Relaxed structures: LaIr2

Biaxial strain was applied to LaIr2 in the (001) plane. Positive strain is tensile. The atoms and the rest of the lattice relaxed, so that the only stress is the imposed one.

LaIr2 (Fd-3m), -1.5% biaxial strain in the (001) plane, relaxed in PBE (GPAW):
{"group": "I4_1/amd", "origin": 2, "cell": {"a": 5.388, "c": 7.873}, "sites": [["Ir", "8c", 0, 0, 0], ["La", "4b", 0, 0.25, 0.375]]}

LaIr2 (Fd-3m), -3% biaxial strain in the (001) plane, relaxed in PBE (GPAW):
{"group": "I4_1/amd", "origin": 2, "cell": {"a": 5.306, "c": 8.015}, "sites": [["Ir", "8c", 0, 0, 0], ["La", "4b", 0, 0.25, 0.375]]}

LaIr2 (Fd-3m), -4.5% biaxial strain in the (001) plane, relaxed in PBE (GPAW):
{"group": "I4_1/amd", "origin": 2, "cell": {"a": 5.224, "c": 8.162}, "sites": [["Ir", "8c", 0, 0, 0], ["La", "4b", 0, 0.25, 0.375]]}

LaIr2 (Fd-3m), -4.5% biaxial strain in the (001) plane, other dimensions held, relaxed in PBE (GPAW):
{"group": "I4_1/amd", "origin": 2, "cell": {"a": 5.224, "c": 7.736}, "sites": [["Ir", "8c", 0, 0, 0], ["La", "4b", 0, 0.25, 0.375]]}
